Relaxed structures: TiTaAlN

Films of TiTaAlN with (11-20) faces were cut to different thicknesses. Each has the bulk's composition, and bare surfaces. The in-plane lattice was held at the bulk's, and all atoms relaxed.

TiTaAlN (P-6m2), relaxed in PBEsol:
{"group": "P-6m2", "cell": {"a": 2.983, "c": 13.785}, "sites": [["Al", "1a", 0, 0, 0], ["Al", "1d", "1/3", "2/3", 0.5], ["N", "2i", "2/3", "1/3", 0.2574], ["Ta", "2h", "1/3", "2/3", 0.1627], ["Ti", "2g", 0, 0, 0.3394]]}

The (11-20) surface of TiTaAlN (P-6m2), 4.5 Å film, relaxed in r2SCAN:
24
Lattice="13.9067 0 0 0 5.1726 0 0 0 15.9855" pbc="T T F"
Ti 4.559 2.675 6.504
Ti 9.348 2.675 6.504
N 3.532 4.32 6.525
N 10.375 4.32 6.525
Ta 2.372 0.768 6.619
Ta 11.535 0.768 6.619
Al 6.953 1.047 6.598
Al 0 2.415 6.577
Ti 4.735 0.018 7.993
Ti 9.172 0.018 7.993
N 3.632 1.753 7.993
N 10.275 1.753 7.993
Ta 2.258 3.408 7.993
Ta 11.649 3.408 7.993
Al 6.953 3.513 7.993
Al 0 5.048 7.993
Ta 2.372 0.768 9.367
Ta 11.535 0.768 9.367
Al 6.953 1.047 9.388
Al 0 2.415 9.408
Ti 4.559 2.675 9.481
Ti 9.348 2.675 9.481
N 3.532 4.32 9.46
N 10.375 4.32 9.46

The (11-20) surface of TiTaAlN (P-6m2), 4.5 Å film, relaxed in PBEsol:
24
Lattice="13.7848 0 0 0 5.1659 0 0 0 15.9855" pbc="T T F"
Ti 4.531 2.672 6.529
Ti 9.254 2.672 6.529
N 3.503 4.309 6.524
N 10.282 4.309 6.524
Ta 2.351 0.765 6.618
Ta 11.434 0.765 6.618
Al 6.892 1.03 6.598
Al 0 2.434 6.569
Ti 4.684 0.019 7.993
Ti 9.101 0.019 7.993
N 3.576 1.744 7.993
N 10.209 1.744 7.993
Ta 2.244 3.406 7.993
Ta 11.541 3.406 7.993
Al 6.892 3.511 7.993
Al 0 5.063 7.993
Ta 2.351 0.765 9.367
Ta 11.434 0.765 9.367
Al 6.892 1.03 9.388
Al 0 2.434 9.417
Ti 4.531 2.672 9.456
Ti 9.254 2.672 9.456
N 3.503 4.309 9.462
N 10.282 4.309 9.462

The (11-20) surface of TiTaAlN (P-6m2), 6.0 Å film, relaxed in r2SCAN:
32
Lattice="13.9067 0 0 0 5.1726 0 0 0 17.4782" pbc="T T F"
Ti 4.544 2.667 6.487
Ti 9.363 2.667 6.487
Ta 2.357 0.777 6.582
Ta 11.55 0.777 6.582
N 3.534 4.316 6.551
N 10.372 4.316 6.551
Al 0 2.411 6.683
Al 6.953 1.089 6.792
Al 0 5.063 7.848
Al 6.953 3.562 7.858
Ti 4.701 0.016 7.983
Ti 9.206 0.016 7.983
N 3.577 1.724 7.987
N 10.33 1.724 7.987
Ta 2.256 3.404 7.979
Ta 11.651 3.404 7.979
Ta 2.256 0.817 9.499
Ta 11.651 0.817 9.499
Ti 4.701 2.602 9.496
Ti 9.206 2.602 9.496
N 3.577 4.311 9.491
N 10.33 4.311 9.491
Al 6.953 0.975 9.62
Al 0 2.477 9.63
Al 6.953 3.675 10.687
Al 0 4.998 10.796
N 3.534 1.729 10.927
N 10.372 1.729 10.927
Ta 2.357 3.364 10.896
Ta 11.55 3.364 10.896
Ti 4.544 0.08 10.991
Ti 9.363 0.08 10.991

The (11-20) surface of TiTaAlN (P-6m2), 6.0 Å film, relaxed in PBEsol:
32
Lattice="13.7848 0 0 0 5.1659 0 0 0 17.4782" pbc="T T F"
Ti 4.525 2.674 6.521
Ti 9.26 2.674 6.521
N 3.507 4.31 6.542
N 10.278 4.31 6.542
Ta 2.322 0.765 6.593
Ta 11.463 0.765 6.593
Al 0 2.434 6.625
Al 6.892 1.065 6.777
Al 6.892 3.548 7.866
Al 0 5.084 7.87
Ti 4.646 0.018 7.995
Ti 9.138 0.018 7.995
N 3.53 1.713 7.985
N 10.255 1.713 7.985
Ta 2.241 3.397 7.971
Ta 11.544 3.397 7.971
Ta 2.241 0.814 9.507
Ta 11.544 0.814 9.507
Ti 4.646 2.601 9.483
Ti 9.138 2.601 9.483
N 3.53 4.295 9.493
N 10.255 4.295 9.493
Al 6.892 0.965 9.612
Al 0 2.501 9.608
Al 6.892 3.648 10.701
N 3.507 1.727 10.936
N 10.278 1.727 10.936
Ta 2.322 3.348 10.885
Ta 11.463 3.348 10.885
Al 0 5.017 10.853
Ti 4.525 0.091 10.957
Ti 9.26 0.091 10.957

The (11-20) surface of TiTaAlN (P-6m2), 7.5 Å film, relaxed in r2SCAN:
40
Lattice="13.9067 0 0 0 5.1726 0 0 0 18.971" pbc="T T F"
Ti 4.543 2.675 6.483
Ti 9.364 2.675 6.483
N 3.518 4.321 6.529
N 10.389 4.321 6.529
Ta 2.318 0.786 6.598
Ta 11.589 0.786 6.598
Al 0 2.472 6.593
Al 6.953 1.069 6.737
Ti 4.686 0.017 7.938
Ti 9.221 0.017 7.938
Al 6.953 3.552 7.923
N 3.572 1.727 7.992
N 10.335 1.727 7.992
Ta 2.248 3.401 7.969
Ta 11.659 3.401 7.969
Al 0 5.107 7.956
Ta 2.27 0.827 9.485
Al 6.953 0.782 9.485
Ta 11.637 0.827 9.485
Al 0 2.532 9.485
Ti 4.734 2.589 9.485
Ti 9.172 2.589 9.485
N 3.589 4.29 9.485
N 10.317 4.29 9.485
Ti 4.686 0.017 11.033
Ti 9.221 0.017 11.033
N 3.572 1.727 10.979
N 10.335 1.727 10.979
Ta 2.248 3.401 11.002
Ta 11.659 3.401 11.002
Al 6.953 3.552 11.048
Al 0 5.107 11.015
Al 6.953 1.069 12.234
Ta 2.318 0.786 12.373
Ta 11.589 0.786 12.373
Al 0 2.472 12.378
N 3.518 4.321 12.442
N 10.389 4.321 12.442
Ti 4.543 2.675 12.488
Ti 9.364 2.675 12.488

The (11-20) surface of TiTaAlN (P-6m2), 7.5 Å film, relaxed in PBEsol:
40
Lattice="13.7848 0 0 0 5.1659 0 0 0 18.971" pbc="T T F"
Ti 4.538 2.691 6.523
Ti 9.246 2.691 6.523
N 3.494 4.317 6.521
N 10.291 4.317 6.521
Ta 2.288 0.769 6.609
Ta 11.497 0.769 6.609
Al 0 2.485 6.567
Al 6.892 1.034 6.715
Al 6.892 3.531 7.944
Ti 4.64 0.017 7.954
Ti 9.145 0.017 7.954
N 3.529 1.72 7.98
N 10.256 1.72 7.98
Ta 2.238 3.401 7.969
Ta 11.547 3.401 7.969
Al 0 5.111 7.958
Ta 2.261 0.827 9.485
Al 6.892 0.812 9.485
Ta 11.524 0.827 9.485
Al 0 2.53 9.485
Ti 4.666 2.582 9.485
Ti 9.119 2.582 9.485
N 3.551 4.284 9.485
N 10.234 4.284 9.485
Ti 4.64 0.017 11.017
Ti 9.145 0.017 11.017
N 3.529 1.72 10.991
N 10.256 1.72 10.991
Ta 2.238 3.401 11.002
Ta 11.547 3.401 11.002
Al 6.892 3.531 11.027
Al 0 5.111 11.013
Al 6.892 1.034 12.256
Ta 2.288 0.769 12.362
Ta 11.497 0.769 12.362
Al 0 2.485 12.404
Ti 4.538 2.691 12.448
Ti 9.246 2.691 12.448
N 3.494 4.317 12.45
N 10.291 4.317 12.45
